Computed properties of Ti2Ru2IrRhAl2 (I4mm)

Ti2Ru2IrRhAl2 was derived from TiRuRhAl (P4mm; itself made from RuAl by substitution) by replacing 50% of the Rh by Ir in an ordered pattern.

Structure relaxed by r2SCAN in our DFT code. Also run on that structure: LDA (GPAW). Relaxed separately: PBEsol (our DFT code) and the machine-learned potential PET-MAD-S 1.6.

Computing times, on virtual CPUs of a shared Intel Xeon (Granite Rapids) server
Method | k-points | One run
r2SCAN (our DFT code) | 9×9×9 | 3.5 min on 1 CPU
PBEsol (our DFT code) | 9×9×9 | 1.7 min on 1 CPU
LDA (GPAW) | 9×9×9 | not given
r2SCAN+rVV10 (VASP) | 9×9×9 | not given
PET-MAD-S 1.6 | n/a | under 1 s on 1 CPU
One run is the wall time to compute the 8-atom cell from scratch, at fixed geometry with those k-points, plus any analysis of its bands, orbitals and charges, which differs between methods.

The density of states is a broadened average over interpolated bands, and can be 20% or more from the value at the Fermi level itself.

Tetragonal, I4mm (No. 107), with a = 4.316 Å, c = 11.980 Å
Al 4b (0, 1/2, 0.4983)
Ti 4b (0, 1/2, 0.2538)
Ru 2a (0, 0, 0.3749), 2a (0, 0, 0.8746)
Ir 2a (0, 0, 0.1242)
Rh 2a (0, 0, 0.6220)

Formation energy (eV/atom): r2SCAN gives −1.001, PBEsol gives −0.903, PET-MAD-S 1.6 gives −0.978
Volume per atom (Å³): r2SCAN gives 13.95, PBEsol gives 13.77, PET-MAD-S 1.6 gives 14.05
Bulk modulus (GPa): r2SCAN gives 230, PBEsol gives 231, PET-MAD-S 1.6 gives 190
Density of states within 0.4 eV of E_F (states/eV per atom): r2SCAN gives 0.26, PBEsol gives 0.30, LDA gives 0.32
Shear modulus (GPa): r2SCAN gives 118, PBEsol gives 113, PET-MAD-S 1.6 gives 109
Debye temperature from elasticity (K): r2SCAN gives 483, PBEsol gives 472, PET-MAD-S 1.6 gives 463

It has no band gap in r2SCAN.

At 0 K, PBEsol finds no imaginary vibration at the zone centre. Its r2SCAN energy of mixing from TiRuRhAl and TiRuIrAl in the P4mm structure is −5 meV/atom.